Computed properties of Re2Sn3Te10 (P-3m1)

Re2Sn3Te10 was derived from Ta2Sn3Se10 (P-3m1; itself made from SnSe2 by substitution) by replacing Se by Te, then replacing Ta by Re.

Method
VASP relaxed the cell in r2SCAN+rVV10, with PBE PAW potentials (Sn_d, Te, Re), a 450 eV cutoff, Gaussian smearing of 0.1 eV. That geometry also served for the hybrid HSE06 (VASP). A copy was also relaxed with rev-vdW-DF2 (Quantum ESPRESSO).

Computing times, on virtual CPUs of a shared Intel Xeon server
Method | k-points | One run
r2SCAN+rVV10 (VASP) | 9×9×1 | not given
rev-vdW-DF2 (Quantum ESPRESSO) | 9×9×1 | 5.3 min on 8 CPUs
LAK (VASP) | 9×9×1 | not given
HSE06 (VASP) | 8×8×1 | not given
One run is the wall time to compute the 15-atom cell from scratch, at fixed geometry with those k-points, plus any analysis of its bands, orbitals and charges, which differs between methods. HSE06 (VASP) takes its exact exchange from every second k-point along each axis.

A machine-learned potential finds that this structure, once disturbed, distorts and gains at least 62 meV per atom. HSE06 tends to make a metal's bands too wide and its moments too large, so a GGA is often nearer to measurement. The density of states is a broadened average over interpolated bands, and can be 20% or more from the value at the Fermi level itself.

Properties
Property | r2SCAN+rVV10 | HSE06 | rev-vdW-DF2
Formation energy (eV/atom) | 0.069 | n/a | 0.110
Volume per atom (Å³) | 29.17 | n/a | 28.98
Density of states within 0.4 eV of E_F (states/eV per atom) | 0.68 | 0.47 | 0.81

It has no band gap in r2SCAN+rVV10, and the states at the Fermi level are mainly Re d and Te p. It has none in HSE06 either.

Stability
In r2SCAN+rVV10 it is unstable against its elements.

Structure
{"space_group": "P-3m1 (No. 164)", "abc_angstrom": [4.025, 4.025, 31.179], "angles": [90, 90, 120], "sites": [["Te", "2d", 0.6667, 0.3333, 0.0523], ["Te", "2d", 0.6667, 0.3333, 0.259], ["Te", "2d", 0.3333, 0.6667, 0.1669], ["Te", "2d", 0.6667, 0.3333, 0.4427], ["Te", "2d", 0.3333, 0.6667, 0.3495], ["Sn", "2c", 0, 0, 0.1093], ["Sn", "1b", 0, 0, 0.5], ["Re", "2c", 0, 0, 0.3043]]}